Relaxed structures: LaC8

Films of LaC8 with (10-11) faces were cut to different thicknesses. Each has the bulk's composition, and bare surfaces. The in-plane lattice was held at the bulk's, and all atoms relaxed.

LaC8 (P6/mmm), relaxed in r2SCAN+D3(BJ):
{"group": "P6/mmm", "cell": {"a": 4.978, "c": 4.71}, "sites": [["C", "2d", "1/3", "2/3", 0.5], ["C", "6m", 0.1676, 0.3351, 0.5], ["La", "1a", 0, 0, 0]]}

The (10-11) surface of LaC8 (P6/mmm), 6.3 Å film, relaxed in r2SCAN:
18
Lattice="6.8715 0.019 0 -1.8196 4.6389 0 0 0 18.2763" pbc="T T F"
La 1.531 3.277 7.031
C 4.749 0.532 7.205
C 3.845 2.839 7.205
C 4.841 1.899 7.574
C 3.956 4.228 7.572
C 0.036 0.014 8.356
C -0.892 2.327 8.364
C 0.122 1.379 8.754
C -0.792 3.71 8.754
C 1.266 1.828 9.522
C 0.352 4.159 9.522
C 2.257 0.885 9.92
C 1.366 3.212 9.913
C 3.389 1.329 10.704
C 2.505 3.659 10.703
C 4.416 0.387 11.071
C 3.501 2.719 11.071
La 5.814 2.281 11.246

The (10-11) surface of LaC8 (P6/mmm), 6.3 Å film, relaxed in PBEsol:
18
Lattice="6.8279 0.0023 0 -1.8194 4.6383 0 0 0 18.2763" pbc="T T F"
La 1.469 3.252 7.056
C 4.666 0.502 7.26
C 3.763 2.804 7.26
C 4.766 1.869 7.616
C 3.874 4.196 7.616
C 0.011 0.004 8.379
C 5.916 2.321 8.386
C 0.106 1.372 8.767
C -0.809 3.704 8.767
C 1.267 1.827 9.509
C 0.352 4.159 9.509
C 2.266 0.889 9.897
C 1.37 3.213 9.89
C 3.412 1.338 10.66
C 2.52 3.664 10.66
C 4.439 0.394 11.016
C 3.523 2.73 11.016
La 5.817 2.282 11.22

The (10-11) surface of LaC8 (P6/mmm), 6.3 Å film, relaxed in r2SCAN+D3(BJ):
18
Lattice="6.853 0.0146 0 -1.8177 4.6341 0 0 0 18.2763" pbc="T T F"
La 1.505 3.264 7.022
C 4.72 0.522 7.219
C 3.816 2.826 7.219
C 4.813 1.888 7.587
C 3.928 4.214 7.586
C 0.028 0.011 8.364
C -0.899 2.321 8.373
C 0.117 1.376 8.759
C -0.797 3.704 8.759
C 1.266 1.827 9.517
C 0.353 4.155 9.517
C 2.259 0.886 9.912
C 1.369 3.21 9.904
C 3.394 1.331 10.69
C 2.509 3.658 10.689
C 4.42 0.39 11.057
C 3.506 2.72 11.057
La 5.818 2.282 11.254

The (10-11) surface of LaC8 (P6/mmm), 9.5 Å film, relaxed in r2SCAN+D3(BJ):
27
Lattice="6.853 0.0146 0 -1.8177 4.6341 0 0 0 21.4453" pbc="T T F"
La 1.543 3.279 6.986
C 4.757 0.538 7.205
C 3.854 2.839 7.205
C 4.889 1.918 7.511
C 3.991 4.239 7.512
C -0.768 2.372 8.189
C 0.117 0.046 8.257
C 0.211 1.409 8.656
C -0.705 3.744 8.656
C 1.197 1.8 9.638
C 0.284 4.128 9.638
C 2.064 0.81 10.195
C 1.196 3.143 10.162
La 5.488 2.152 10.723
C 2.058 3.481 11.25
C 2.926 1.148 11.283
C 3.838 0.162 11.807
C 2.925 2.49 11.807
C 4.827 0.547 12.789
C 3.911 2.881 12.789
C 4.005 4.245 13.189
C 4.89 1.918 13.256
C 0.131 0.052 13.933
C -0.767 2.373 13.934
C 0.268 1.451 14.24
C -0.635 3.752 14.24
La 2.579 1.012 14.459

The (10-11) surface of LaC8 (P6/mmm), 12.7 Å film, relaxed in r2SCAN:
36
Lattice="6.8715 0.019 0 -1.8196 4.6389 0 0 0 24.6142" pbc="T T F"
La 1.534 3.278 7.058
C 4.754 0.535 7.24
C 3.85 2.84 7.24
C 4.866 1.909 7.575
C 3.977 4.236 7.583
C 0.069 0.027 8.346
C -0.836 2.348 8.313
C 0.169 1.398 8.734
C -0.745 3.729 8.734
C 1.238 1.818 9.609
C 0.324 4.147 9.609
C 1.274 3.176 10.106
C 2.134 0.837 10.151
La 5.725 2.245 11.018
C 3.089 1.212 11.145
C 2.126 3.51 11.196
C 3.963 0.209 11.722
C 3.048 2.541 11.722
C 4.75 0.518 12.892
C 3.835 2.85 12.892
C 3.852 4.187 13.418
C 4.709 1.847 13.469
La 2.073 0.813 13.596
C 5.664 2.222 14.463
C 4.704 4.522 14.508
C -0.312 1.221 15.005
C -1.218 3.531 15.005
C 0.757 1.642 15.88
C -0.148 3.949 15.88
C 1.762 0.691 16.301
C 0.857 3.013 16.268
C 2.932 1.15 17.039
C 2.001 3.461 17.031
C 3.947 0.218 17.375
C 3.043 2.524 17.375
La 4.444 4.42 17.556

The (10-11) surface of LaC8 (P6/mmm), 12.7 Å film, relaxed in PBEsol:
36
Lattice="6.8279 0.0023 0 -1.8194 4.6383 0 0 0 24.6142" pbc="T T F"
La 1.427 3.236 7.109
C 4.624 0.486 7.328
C 3.721 2.787 7.328
C 4.743 1.86 7.65
C 3.848 4.185 7.659
C -0.902 2.322 8.363
C 5.007 4.64 8.398
C 0.109 1.374 8.772
C -0.805 3.705 8.772
C 1.195 1.802 9.623
C 0.282 4.13 9.623
C 1.236 3.161 10.113
C 2.098 0.823 10.16
La 5.685 2.23 11.049
C 3.063 1.201 11.143
C 2.094 3.497 11.199
C 3.934 0.199 11.722
C 3.02 2.529 11.722
C 4.721 0.507 12.893
C 3.806 2.838 12.893
C 3.828 4.177 13.415
C 4.678 1.835 13.471
La 2.056 0.806 13.565
C 5.643 2.214 14.454
C 4.685 4.514 14.501
C -0.282 1.232 14.991
C -1.188 3.543 14.991
C 0.803 1.66 15.842
C -0.102 3.967 15.842
C 0.915 3.035 16.216
C 1.815 0.712 16.251
C 2.998 1.176 16.964
C 2.073 3.489 16.955
C 4.02 0.249 17.286
C 3.117 2.55 17.286
La 4.495 4.439 17.505

The (10-11) surface of LaC8 (P6/mmm), 12.7 Å film, relaxed in r2SCAN+D3(BJ):
36
Lattice="6.853 0.0146 0 -1.8177 4.6341 0 0 0 24.6142" pbc="T T F"
La 1.492 3.259 7.065
C 4.707 0.518 7.276
C 3.804 2.821 7.276
C 4.82 1.891 7.61
C 3.932 4.216 7.619
C -0.86 2.336 8.34
C 0.045 0.017 8.372
C 0.15 1.389 8.754
C -0.764 3.718 8.754
C 1.228 1.813 9.613
C 0.316 4.139 9.613
C 1.268 3.171 10.105
C 2.127 0.834 10.151
La 5.72 2.244 11.044
C 3.086 1.21 11.139
C 2.12 3.505 11.193
C 3.956 0.208 11.718
C 3.042 2.538 11.718
C 4.732 0.512 12.896
C 3.818 2.842 12.896
C 3.836 4.178 13.421
C 4.689 1.839 13.476
La 2.055 0.806 13.57
C 5.647 2.215 14.463
C 4.689 4.513 14.509
C -0.307 1.222 15.001
C -1.212 3.53 15.001
C 0.772 1.646 15.861
C -0.133 3.951 15.861
C 0.877 3.018 16.242
C 1.781 0.699 16.274
C 2.955 1.159 17.004
C 2.025 3.468 16.996
C 3.971 0.229 17.338
C 3.067 2.532 17.338
La 4.465 4.425 17.549
